Relaxed structures: AgInSe2

The Ag and In atoms of AgInSe2 were arranged in different patterns on the sites that they share. All patterns used one cell of 16 atoms with 8 of these sites, and the atoms and the lattice relaxed.

AgInSe2 (Fdd2), relaxed in r2SCAN (VASP):
{"group": "Fdd2", "cell": {"a": 8.695, "b": 8.695, "c": 11.88}, "sites": [["Ag", "8a", 0, 0, 0], ["In", "8a", 0, 0, 0.5], ["Se", "16b", 0.0032, 0.2532, 0.875]]}

AgInSe2 (Fdd2), relaxed in PBEsol (VASP):
{"group": "Fdd2", "cell": {"a": 8.575, "b": 8.575, "c": 11.886}, "sites": [["Ag", "8a", 0, 0, 0.2501], ["In", "8a", 0, 0, 0.75], ["Se", "16b", 0.0002, 0.2502, 0.625]]}

AgInSe2 (P-4m2), relaxed in r2SCAN (VASP):
{"group": "P-4m2", "cell": {"a": 4.216, "c": 6.303}, "sites": [["Ag", "1b", 0.5, 0.5, 0], ["In", "1d", 0, 0, 0.5], ["Se", "2g", 0, 0.5, 0.2534]]}

AgInSe2 (Pmn21), relaxed in PBEsol (VASP):
{"group": "Pmn2_1", "cell": {"a": 4.303, "b": 8.516, "c": 6.015}, "sites": [["Ag", "2a", 0, 0.6206, 0.0201], ["In", "2a", 0, 0.1359, 0.9802], ["Se", "2a", 0, 0.383, 0.7509], ["Se", "2a", 0, 0.8701, 0.7487]]}

AgInSe2 (Amm2), relaxed in PBEsol (VASP):
{"group": "Amm2", "cell": {"a": 8.576, "b": 8.513, "c": 12.065}, "sites": [["Ag", "4c", 0.2414, 0, 0.9902], ["Ag", "4d", 0, 0.2412, 0.7543], ["In", "4c", 0.2391, 0, 0.5108], ["In", "4e", 0.5, 0.2326, 0.7421], ["Se", "2a", 0, 0, 0.3755], ["Se", "2a", 0, 0, 0.8752], ["Se", "2b", 0.5, 0, 0.3726], ["Se", "2b", 0.5, 0, 0.8803], ["Se", "8f", 0.2469, 0.2397, 0.1246]]}
